Relaxed structures: SnSiO4

The amount of N in SnSiO4 was varied, by putting it in place of one O atom (site 5 of 6) in cells of 36 and 18 atoms. In each cell the atoms and the lattice relaxed.

N substituting for O (site 5 of 6) in SnSiO4 (P2), 4.17% N, spin-polarized, relaxed in PBEsol (Quantum ESPRESSO):
36
Lattice="-5.7467 5.291 -0.2418 5.4919 4.9797 0.5525 -0.5182 -5.4441 -9.3034" pbc="T T T"
Si -0.65 -3.029 -9.077
Si -0.804 2.088 -8.944
O -1.814 -1.991 -8.681
O -1.991 3.105 -8.554
O -3.356 0.436 -8.128
O -0.267 -4.148 -7.941
O 2.266 0.277 -7.799
O -0.393 1 -7.782
Si -4.628 1.077 -7.303
Sn -2.853 -1.223 -7.193
Sn -3.022 3.903 -7.074
Si 1.019 0.936 -6.949
O -4.372 2.544 -6.689
O 1.294 2.387 -6.319
O 0.948 -0.196 -5.756
O 0.768 4.944 -5.552
O -1.88 -1.394 -5.526
O -1.959 3.741 -5.459
Sn -0.401 -0.837 -4.426
Sn -0.61 4.397 -4.213
O -0.818 0.941 -3.696
O -1.054 6.213 -3.569
O -4.847 3.594 -3.512
O 0.743 3.527 -3.079
N -1.901 3.281 -2.805
Si -1.541 1.592 -2.42
O 3.692 3.112 -2.23
Si -1.732 6.779 -2.218
Sn -3.637 4.154 -2.106
O -3.174 6.053 -1.918
Sn 1.981 3.994 -1.689
O 2.504 5.87 -1.555
O -0.572 1.595 -1.12
O -0.714 6.655 -0.956
O 1.267 3.256 -0.044
O 1.093 8.399 0.074

N substituting for O (site 5 of 6) in SnSiO4 (P2), 8.33% N, spin-polarized, relaxed in PBEsol (Quantum ESPRESSO) (doubtful):
18
Lattice="0.1352 -5.223 -0.1613 -5.6346 0.1657 -0.4057 -0.6602 -0.3256 -9.0693" pbc="T T T"
Si -0.659 -3.07 -9.008
O -1.872 -2.089 -8.613
O -3.272 -4.896 -8.31
O -5.895 -4.036 -8.3
Si -4.503 -4.215 -7.458
Sn -2.975 -1.334 -7.154
O -4.156 -2.824 -6.729
O -4.793 -0.193 -6.174
O -1.95 -1.303 -5.506
Sn -0.49 -0.777 -4.328
O -0.707 -4.154 -3.881
O -4.762 -1.394 -3.553
N -1.77 -1.855 -2.907
Si -1.414 -3.551 -2.566
O -2.849 -4.269 -2.234
Sn -3.473 -0.943 -2.191
O -0.406 -3.571 -1.293
O -4.255 -1.69 -0.569
